Monoclinic Hf3Zr3SiC2N3 from first principles

This crystal was modelled from HfZrCN (R3m; itself made from ZrN by substitution) by replacing 33.3% of the C by Si in an ordered pattern.

PBEsol: plane-wave DFT (VASP), gave the structure
PET-OMAD-S: machine-learned potential, relaxed for itself

Computing times, on virtual CPUs of a shared Intel Xeon server
Method | k-points | One run
PBEsol (VASP) | 7×7×6 | 3.9 min on 2 CPUs
r2SCAN (VASP) | 7×7×6 | 2.9 min on 8 CPUs
PET-OMAD-S | n/a | under 1 s on 1 CPU
One run is the wall time to compute the 12-atom cell from scratch, at fixed geometry with those k-points, plus any analysis of its bands, orbitals and charges, which differs between methods.

The formation energy's elemental references include diamond-cubic C. The density of states is a broadened average over interpolated bands, and can be 20% or more from the value at the Fermi level itself.

The crystal is monoclinic (Cm). Its primitive cell in POSCAR format:
Hf3Zr3SiC2N3
1.0
-0.004 5.7825 0.0032
-5.0098 -2.8878 0.0032
-1.6766 0.968 5.4127
Si C N Zr Hf
1 2 3 3 3
Direct
0.999 0.999 0.0017
0.3313 0.6646 0.0064
0.6646 0.3313 0.0064
0.5019 0.5019 0.4938
0.837 0.1675 0.494
0.1675 0.837 0.494
0.4441 0.086 0.7457
0.7338 0.7338 0.7342
0.086 0.4441 0.7457
0.9133 0.5531 0.2563
0.2684 0.2684 0.2655
0.5531 0.9133 0.2563

At 0 K, PET-OMAD-S finds no imaginary vibration at the zone centre.

Property | Method and value
Formation energy (eV/atom) | PBEsol gives −1.261, PET-OMAD-S gives −1.284
Volume per atom (Å³) | PBEsol gives 13.07, PET-OMAD-S gives 13.11
Bulk modulus (GPa) | PET-OMAD-S gives 202
Density of states within 0.4 eV of E_F (states/eV per atom) | PBEsol gives 0.28

It has no band gap in PBEsol, and the states at the Fermi level are mainly Zr d and Hf d.